Computed properties of Rb3ScCl6 (R-3)

This crystal was modelled from K3ScCl6 (R-3) by replacing K by Rb.

Method
The geometry is from HSE06 (our DFT code, 420 eV cutoff) under symmetry constraints. Single-point runs followed with rSCAN (Quantum ESPRESSO). Values from r2SCAN (our DFT code) and the machine-learned potential PET-OMat-S follow a separate relaxation.

Computing times, on virtual CPUs of a shared AMD EPYC server
Method | k-points | One run
HSE06 (our DFT code) | 4×4×4 | 56 s on 2 CPUs
r2SCAN (our DFT code) | 4×4×4 | 30 s on 1 CPU
rSCAN (Quantum ESPRESSO) | 4×4×4 | not given
TASK (VASP) | 4×4×4 | not given
revM11 (VASP) | 2×2×2 | not given
HSE06+BSE (VASP) | 4×4×4 | not given
PET-OMat-S | n/a | under 1 s on 1 CPU
One run is the wall time to compute the 10-atom cell from scratch, at fixed geometry with those k-points, plus any analysis of its bands, orbitals and charges, which differs between methods. The time of a method with +BSE in its name includes its semilocal bands and screening, but not the run whose gap it borrows.

Structure
data_Rb3ScCl6
_symmetry_space_group_name_H-M 'R-3'
_symmetry_Int_Tables_number 148
_cell_length_a 7.992
_cell_length_b 7.992
_cell_length_c 18.389
_cell_angle_alpha 90
_cell_angle_beta 90
_cell_angle_gamma 120
loop_
_atom_site_label
_atom_site_fract_x
_atom_site_fract_y
_atom_site_fract_z
Cl1 0.0582 0.4378 0.2454
Rb1 0 0 0
Rb2 0 0 0.2693
Sc1 0 0 0.5

Rb has 6 Cl at 3.24 to 3.46 Å; Sc has 6 Cl at 2.50 Å.

Stability
At 0 K, HSE06 finds no imaginary vibration at the zone centre, though PET-OMat-S finds a vibration that is very soft or unstable.

Properties
Band gap (eV): HSE06 gives 5.80, r2SCAN gives 4.64, rSCAN gives 4.74
Formation energy (eV/atom): HSE06 gives −2.236, r2SCAN gives −2.373, PET-OMat-S gives −2.235
Volume per atom (Å³): HSE06 gives 33.91, r2SCAN gives 33.07, PET-OMat-S gives 34.48
Bulk modulus (GPa): PET-OMat-S gives 14
Shear modulus (GPa): PET-OMat-S gives 4
Debye temperature from elasticity (K): PET-OMat-S gives 124

In HSE06 the gap is indirect. revM11 typically makes a semiconductor's gap 4.3 eV too wide. The hybrid revM11 in the program VASP disagrees on the band gap, giving 10.66 eV. Local-orbital LDA in the program CP2K disagrees on the volume per atom, giving 30.04 Å³. Excitons were added by the Bethe-Salpeter equation (HSE06+BSE, in VASP), on PBEsol bands moved rigidly to the gap of HSE06. In tests, such excitons' binding energies lay up to 35% above those of published calculations. The ions are held still. In a polar crystal their screening weakens the real binding, at times severalfold if it is well under 1 eV. The equation's k-mesh and limited bands can put its refractive index 5% off, or 10% near the absorption edge. HSE06's gap is often 1 to 3 eV too narrow in a wide-gap crystal, and about 1 eV in a thin film, which puts the excitons too low by as much, and an index up to 15% too high. In HSE06+BSE, the lowest direct exciton's binding energy is 2.33 eV, the lowest bright exciton's energy is 3.96 eV and the mean refractive index at 589 nm is 1.74. The binding energy counts from the smallest direct gap, and that exciton is dark or weak.